Crystal record: BaCuGaSi2 (I-4m2)

This crystal was modelled from BaCuAlSi2 (I-4m2) by replacing Al by Ga.

How was it computed?
Structure relaxed by r2SCAN in our DFT code. Relaxed separately: the hybrid HSE06 (our DFT code), PBEsol (our DFT code) and the machine-learned potential PET-OMat-S.

Computing times, on virtual CPUs of a shared AMD EPYC server
Method | k-points | One run
r2SCAN (our DFT code) | 10×10×10 | 77 s on 1 CPU
PBEsol (our DFT code) | 10×10×10 | 51 s on 1 CPU
LAK (VASP) | 10×10×10 | not given
MS-B86bl (VASP) | 10×10×10 | not given
HSE06 (our DFT code) | 8×8×8 | 66 s on 4 CPUs
HISS (our DFT code) | 8×8×8 | 66 s on 4 CPUs
PET-OMat-S | n/a | under 1 s on 1 CPU
One run is the wall time to compute the 5-atom cell from scratch, at fixed geometry with those k-points, plus any analysis of its bands, orbitals and charges, which differs between methods.

HSE06 tends to make a metal's bands too wide and its moments too large, so a GGA is often nearer to measurement. The density of states is a broadened average over interpolated bands, and can be 20% or more from the value at the Fermi level itself.

Where are the atoms?
data_BaCuGaSi2
_symmetry_space_group_name_H-M 'I-4m2'
_symmetry_Int_Tables_number 119
_cell_length_a 4.441
_cell_length_b 4.441
_cell_length_c 10.056
_cell_angle_alpha 90
_cell_angle_beta 90
_cell_angle_gamma 90
loop_
_atom_site_label
_atom_site_fract_x
_atom_site_fract_y
_atom_site_fract_z
Ga1 0 0.5 0.25
Si1 0 0 0.3776
Cu1 0.5 0 0.25
Ba1 0 0 0

What does the calculation predict?
Property | r2SCAN | HSE06 | PBEsol | PET-OMat-S
Formation energy (eV/atom) | −0.313 | −0.307 | −0.348 | −0.276
Volume per atom (Å³) | 19.83 | 19.90 | 19.18 | 20.22
Bulk modulus (GPa) | n/a | 71 | 77 | 68
Density of states at E_F (states/eV per atom) | 0.20 | 0.17 | 0.21 | n/a
Shear modulus (GPa) | n/a | n/a | 45 | 35
Debye temperature from elasticity (K) | n/a | n/a | 350 | 311
Highest phonon at Γ (cm⁻¹) | 355 | n/a | 365 | 345

It has no band gap in r2SCAN. It has none in HSE06 or HISS either.

What is known of its stability?
At 0 K, r2SCAN finds no imaginary vibration at the zone centre, though the hybrid HISS in our DFT code finds a vibration that is very soft or unstable.